Relaxed structures: CdSiAs2

In CdSiAs2, one Si atom in 8 was replaced by Nb, Re or Ir. All runs used one cell of 32 atoms, in which the atoms and the lattice relaxed.

CdSiAs2 (I-42d), relaxed in PBEsol (VASP):
{"group": "I-42d", "cell": {"a": 5.89, "c": 10.955}, "sites": [["As", "8d", 0.2127, 0.75, 0.625], ["Cd", "4a", 0, 0, 0], ["Si", "4b", 0, 0, 0.5]]}

CdSiAs2 (I-42d), relaxed in MS-B86bl (VASP):
{"group": "I-42d", "cell": {"a": 5.936, "c": 11.024}, "sites": [["As", "8d", 0.2106, 0.75, 0.625], ["Cd", "4a", 0, 0, 0], ["Si", "4b", 0, 0, 0.5]]}

Nb substituting for Si in CdSiAs2 (I-42d), 1 in 8, spin-polarized, relaxed in PBEsol (VASP):
{"group": "I-4", "cell": {"a": 8.322, "c": 22.226}, "sites": [["As", "8g", 0.0106, 0.2618, 0.6912], ["As", "8g", 0.0143, 0.7693, 0.4376], ["As", "8g", 0.0206, 0.2735, 0.1856], ["As", "8g", 0.0327, 0.7623, 0.9341], ["Cd", "4e", 0, 0, 0.2432], ["Cd", "4f", 0, 0.5, 0.5], ["Cd", "8g", 0.2444, 0.2504, 0.876], ["Nb", "2a", 0, 0, 0], ["Si", "2b", 0, 0, 0.5], ["Si", "2c", 0, 0.5, 0.25], ["Si", "2d", 0, 0.5, 0.75], ["Si", "8g", 0.2394, 0.24, 0.6283]]}

Re substituting for Si in CdSiAs2 (I-42d), 1 in 8, spin-polarized, relaxed in PBEsol (VASP):
{"group": "I-4", "cell": {"a": 8.326, "c": 22.037}, "sites": [["As", "8g", 0.0139, 0.2652, 0.6891], ["As", "8g", 0.018, 0.7685, 0.438], ["As", "8g", 0.019, 0.2711, 0.1865], ["As", "8g", 0.0248, 0.7718, 0.937], ["Cd", "4e", 0, 0, 0.2465], ["Cd", "4f", 0, 0.5, 0.5009], ["Cd", "8g", 0.2486, 0.25, 0.876], ["Re", "2a", 0, 0, 0], ["Si", "2b", 0, 0, 0.5], ["Si", "2c", 0, 0.5, 0.25], ["Si", "2d", 0, 0.5, 0.75], ["Si", "8g", 0.2452, 0.2459, 0.6267]]}

Ir substituting for Si in CdSiAs2 (I-42d), 1 in 8, spin-polarized, relaxed in PBEsol (VASP):
{"group": "I-4", "cell": {"a": 8.339, "c": 21.928}, "sites": [["As", "8g", 0.0166, 0.2668, 0.6884], ["As", "8g", 0.0183, 0.7711, 0.9376], ["As", "8g", 0.0194, 0.7673, 0.4383], ["As", "8g", 0.0196, 0.2699, 0.1868], ["Cd", "4e", 0, 0, 0.2479], ["Cd", "4f", 0, 0.5, 0.5022], ["Cd", "8g", 0.2482, 0.2498, 0.375], ["Ir", "2a", 0, 0, 0], ["Si", "2b", 0, 0, 0.5], ["Si", "2c", 0, 0.5, 0.25], ["Si", "2d", 0, 0.5, 0.75], ["Si", "8g", 0.2475, 0.25, 0.6251]]}

Ir substituting for Si in CdSiAs2 (I-42d), 1 in 8, spin-polarized, relaxed in r2SCAN (VASP):
{"group": "I-4", "cell": {"a": 8.386, "c": 21.886}, "sites": [["As", "8g", 0.0179, 0.2687, 0.6884], ["As", "8g", 0.0205, 0.7696, 0.438], ["As", "8g", 0.0213, 0.7709, 0.9375], ["As", "8g", 0.0215, 0.2716, 0.1869], ["Cd", "4e", 0, 0, 0.2479], ["Cd", "4f", 0, 0.5, 0.5015], ["Cd", "8g", 0.2494, 0.2504, 0.3751], ["Ir", "2a", 0, 0, 0], ["Si", "2b", 0, 0, 0.5], ["Si", "2c", 0, 0.5, 0.25], ["Si", "2d", 0, 0.5, 0.75], ["Si", "8g", 0.2472, 0.2492, 0.6253]]}

Ir substituting for Si in CdSiAs2 (I-42d), 1 in 8, spin-polarized, relaxed in MS-B86bl (VASP):
{"group": "I-4", "cell": {"a": 8.402, "c": 22.054}, "sites": [["As", "8g", 0.0173, 0.2681, 0.6882], ["As", "8g", 0.0202, 0.7722, 0.9378], ["As", "8g", 0.0206, 0.2708, 0.1869], ["As", "8g", 0.0207, 0.7685, 0.4383], ["Cd", "4e", 0, 0, 0.248], ["Cd", "4f", 0, 0.5, 0.5024], ["Cd", "8g", 0.2485, 0.2503, 0.3754], ["Ir", "2a", 0, 0, 0], ["Si", "2b", 0, 0, 0.5], ["Si", "2c", 0, 0.5, 0.25], ["Si", "2d", 0, 0.5, 0.75], ["Si", "8g", 0.2475, 0.2498, 0.6252]]}
